Computed properties of K6AsBi (P-6m2)

The starting structure is a calculated one from the Open Quantum Materials Database.

We optimised the atoms and lattice with plane-wave HSE06 in VASP, keeping the symmetry. For comparison we relaxed it with r2SCAN (VASP) and the machine-learned potential SevenNet-l3i5.

Computing times, on virtual CPUs of a shared Intel Xeon server
Method | k-points | One run
HSE06 (VASP) | 3×3×2 | 5.1 min on 6 CPUs
r2SCAN (VASP) | 5×5×3 | 3.8 min on 1 CPU
SCAN+rVV10 (VASP) | 5×5×3 | 3.5 min on 2 CPUs
TPSS (VASP) | 5×5×3 | 37 min on 1 CPU
SevenNet-l3i5 | n/a | under 1 s on 1 CPU
One run is the wall time to compute the 8-atom cell from scratch, at fixed geometry with those k-points, plus any analysis of its bands, orbitals and charges, which differs between methods. Semilocal runs correct the energies, forces and stresses of HSE06 (VASP) for a coarse k-mesh, and a single run's time leaves them out.

Spin-orbit coupling is left out of the properties listed below, though the crystal holds Bi. The HSE06 k-mesh is coarse, which can put its gap about 0.05 eV off.

{"space_group": "P-6m2 (No. 187)", "abc_angstrom": [6.013, 6.013, 10.645], "angles": [90, 90, 120], "sites": [["K", "1a", 0, 0, 0], ["K", "1b", 0, 0, 0.5], ["K", "2h", 0.3333, 0.6667, 0.3379], ["K", "2i", 0.6667, 0.3333, 0.1781], ["As", "1f", 0.6667, 0.3333, 0.5], ["Bi", "1c", 0.3333, 0.6667, 0]]}

At 0 K, PBEsol in the program VASP finds no imaginary vibration at the zone centre, though SevenNet-l3i5 finds it unstable, with imaginary vibration in a supercell of 32 atoms (down to 26i cm⁻¹).

Band gap (eV): HSE06 gives 0.52, r2SCAN gives 0.44
Formation energy (eV/atom): HSE06 gives −0.390, r2SCAN gives −0.476, SevenNet-l3i5 gives −0.369
Volume per atom (Å³): HSE06 gives 41.67, r2SCAN gives 41.27, SevenNet-l3i5 gives 42.88
Bulk modulus (GPa): SevenNet-l3i5 gives 11
Harmonic-mean electron mass (m_e): r2SCAN gives 0.121

In HSE06 the conduction edge is mainly K s, Bi s and As s. All-electron LDA in the program FLEUR disagrees on the band gap, giving 0.00 eV. LDA in the program GPAW disagrees on the band gap, giving 0.00 eV.